Relaxed structures: CaRuPb2O6

One point defect at a time was put into CaRuPb2O6: O vacancy (site 1 of 3); Pb vacancy. The perfect cell has 40 atoms. Its lattice was held, and the atoms relaxed.

CaRuPb2O6 (P21/c), spin-polarized, relaxed in PBEsol:
{"group": "P2_1/c", "cell": {"a": 5.673, "b": 5.836, "c": 9.88, "beta": 124.91}, "sites": [["Ca", "2a", 0, 0, 0], ["O", "4e", 0.1779, 0.1828, 0.4516], ["O", "4e", 0.2667, 0.7287, 0.4428], ["O", "4e", 0.3756, 0.0384, 0.2745], ["Pb", "4e", 0.2349, 0.0439, 0.7469], ["Ru", "2d", 0.5, 0, 0.5]]}

A neutral O vacancy (site 1 of 3) in CaRuPb2O6 (P21/c), 40-atom cell, spin-polarized, relaxed in PBEsol:
39
Lattice="5.6727 5.8363 -0.0044 -5.6727 5.8363 0.0044 -5.6484 0 8.1063" pbc="T T T"
Ca -0.025 5.883 0.027
Ca -0.038 11.631 0.007
O -1.758 4.463 0.328
O 3.483 4.61 0.277
O -1.311 1.794 0.414
O -1.196 7.752 0.399
O -3.44 8.542 1.785
O -3.315 2.819 1.872
Pb -2.861 6.003 2.016
Pb -0.139 3.1 2.095
Pb 2.869 6.156 2.091
O -5.174 5.694 2.192
O 0.509 5.698 2.202
Pb 0.079 9.056 2.18
O -6.65 7.466 3.728
O -1.574 10.638 3.693
O -1.602 4.875 3.775
O -0.863 7.59 3.812
Ca -2.843 8.765 3.965
Ca -2.805 2.933 4.117
Ru -5.668 5.83 4.07
Ru 0.042 5.853 4.053
O -4.693 4.179 4.327
O -4.018 1.011 4.402
O 0.977 4.209 4.433
O -4.091 6.9 4.416
O -6.127 5.935 5.926
O -0.478 6.099 5.934
Pb -5.723 2.628 5.962
Pb -2.763 5.687 6.015
Pb -5.52 8.465 6.046
Pb -8.536 5.514 6.063
O -2.317 8.815 6.204
O -2.273 3.075 6.282
O -9.397 7.062 7.731
O -3.862 7.177 7.72
O -4.319 9.851 7.66
Ru -8.378 8.645 8.106
Ru -2.806 8.738 8.089

A neutral Pb vacancy in CaRuPb2O6 (P21/c), 40-atom cell, spin-polarized, relaxed in PBEsol:
39
Lattice="5.6727 5.8363 -0.0044 -5.6727 5.8363 0.0044 -5.6484 0 8.1063" pbc="T T T"
Ca 0.006 0.087 0.048
Ca -0.002 5.654 0.112
O -2.037 4.602 0.312
O -1.189 7.686 0.25
O -1.415 1.839 0.35
O 3.893 4.499 0.478
O -3.227 8.482 1.741
O -3.448 2.701 1.821
Pb -2.809 6.067 2.037
Pb -0.096 8.968 1.981
Pb 2.954 6.125 2.069
O -5.039 5.472 2.242
O 0.589 5.793 2.312
O -6.724 7.216 3.568
O -1.501 10.476 3.619
O -0.913 7.57 3.733
O -1.618 4.985 3.774
Ca -2.667 2.951 3.979
Ca -2.975 8.77 3.984
Ru -5.685 5.761 4.064
Ru 0.036 5.911 4.1
O -4.077 1.134 4.532
O -4.161 6.872 4.458
O -4.588 4.228 4.551
O 1.008 4.385 4.643
O -6.247 5.938 5.897
O -0.548 6.141 5.93
Pb -5.609 2.687 6.022
Pb -2.874 5.571 6.016
Pb -8.57 5.544 6.118
O -2.174 3.191 6.236
Pb -5.573 8.403 6.203
O -2.331 8.952 6.244
O -4.233 4.014 7.599
O -3.879 7.148 7.632
O -9.439 7.18 7.596
O -4.457 9.789 7.71
Ru -2.856 8.733 8.09
Ru -8.43 8.757 8.074
